RuRhPtNi (Pmmm)

This crystal was derived from FeCoPtNi (Pmmm; itself made from Ni3Fe by substitution) by replacing Fe by Ru, then replacing Co by Rh.

We optimised the atoms and lattice with plane-wave PBEsol in Quantum ESPRESSO, keeping the symmetry. We then ran all-electron revPBE (FLEUR) on the result. For comparison we relaxed it with the machine-learned potential SevenNet-0 and vdW-DF-cx (VASP).

Computing times, on virtual CPUs of a shared server
Method | k-points | One run
PBEsol (Quantum ESPRESSO) | 11×11×11 | 2.9 min on 8 CPUs
vdW-DF-cx (VASP) | 11×11×11 | not given
revPBE (FLEUR) | 11×11×11 | not given
SevenNet-0 | n/a | under 1 s on 1 CPU
One run is the wall time to compute the 4-atom cell from scratch, at fixed geometry with those k-points, plus any analysis of its bands, orbitals and charges, which differs between methods.

The density of states is a broadened average over interpolated bands, and can be 20% or more from the value at the Fermi level itself. The Fermi velocity is from interpolated bands, which at times puts it 10 to 20% too low. Bulk RuRhPtNi was computed with parallel spins. At its relaxed geometry under PBEsol, one antiparallel start ends within 15 meV per magnetic atom, so the true order is left open.

Formation energy (eV/atom): PBEsol gives 0.085, SevenNet-0 gives 0.036, vdW-DF-cx gives 0.083
Spin moment per atom (μB): PBEsol gives 0.19, vdW-DF-cx gives 0.13, revPBE gives 0.00
Volume per atom (Å³): PBEsol gives 13.16, SevenNet-0 gives 13.68, vdW-DF-cx gives 13.24
Bulk modulus (GPa): SevenNet-0 gives 253
Density of states at E_F (states/eV per atom): PBEsol gives 1.66, vdW-DF-cx gives 1.72, revPBE gives 1.73
Mean Fermi velocity (10⁵ m/s): PBEsol gives 2.9, vdW-DF-cx gives 2.8, revPBE gives 2.8

It has no band gap in PBEsol, and the states at the Fermi level are mainly Ru d, Ni d and Rh d.

At 0 K, SevenNet-0 finds no imaginary vibration in a supercell of 32 atoms. In PBEsol it is unstable against its elements.

The crystal is orthorhombic (Pmmm). Its primitive cell in extended XYZ format, in Å:
4
Lattice="0 -3.7352 0 0 0 3.7808 -3.7268 0 0" pbc="T T T"
Ru 0 0 0
Rh -1.863 -1.868 0
Ni -1.863 0 1.89
Pt 0 -1.868 1.89